Computed properties of Ge6Si5C5 (Cm)

The starting structure is that of Si (P6_3/mmc), with 3/8 of the Si replaced by Ge and 5/16 of the Si replaced by C in one ordered arrangement.

Structure relaxed by PBEsol in the program GPAW. Relaxed separately: the machine-learned potential SevenNet-0 and r2SCAN (GPAW).

Computing times, on virtual CPUs of a shared Intel Xeon server
Method | k-points | One run
PBEsol (GPAW) | 10×10×10 | 16 min on 8 CPUs
OFR2 (VASP) | 10×10×10 | not given
r2SCAN (GPAW) | 10×10×10 | 65 min on 8 CPUs
SevenNet-0 | n/a | under 1 s on 1 CPU
One run is the wall time to compute the 16-atom cell from scratch, at fixed geometry with those k-points, plus any analysis of its bands, orbitals and charges, which differs between methods.

A machine-learned potential finds that this structure, once disturbed, distorts and gains at least 12 meV per atom. The formation energy's elemental references include diamond-cubic C. The density of states is a broadened average over interpolated bands, and can be 20% or more from the value at the Fermi level itself. The k-mesh alone can make changes of about 3% in the density of states, so its trend here is hardly resolved.

Method | Formation energy (eV/atom) | Volume per atom (Å³) | Density of states within 0.4 eV of E_F (states/eV per atom)
PBEsol | 0.467 | 14.55 | 0.23
SevenNet-0 | 0.379 | 14.74 | n/a
r2SCAN | 0.526 | 14.68 | 0.22

It has no band gap in PBEsol. The tight-binding model GFN1-xTB has no result, as it relaxes the crystal to another structure.

At 0 K, SevenNet-0 finds it unstable against strain. In PBEsol it is unstable against its elements.

The crystal is monoclinic (Cm). Its primitive cell in fractional coordinates:
a, b, c = 3.091, 7.008, 11.133 Å; α, β, γ = 86.04°, 97.98°, 102.74°
C 0.22 0.493 0.9469
C 0.488 0.0415 0.9345
C 0.2462 0.0979 0.3945
C 0.3152 0.2939 0.3366
C 0.4433 0.4771 0.4096
Si 0.7777 0.5159 0.0395
Si 0.5151 0.4469 0.5833
Si 0.0225 0.6509 0.3941
Si 0.6957 0.9578 0.4337
Si 0.5558 0.0086 0.103
Ge 0.0428 0.2096 0.8759
Ge 0.9737 0.7651 0.1823
Ge 0.3076 0.7695 0.8457
Ge 0.7211 0.7876 0.6545
Ge 0.9211 0.1898 0.6524
Ge 0.7542 0.2949 0.2134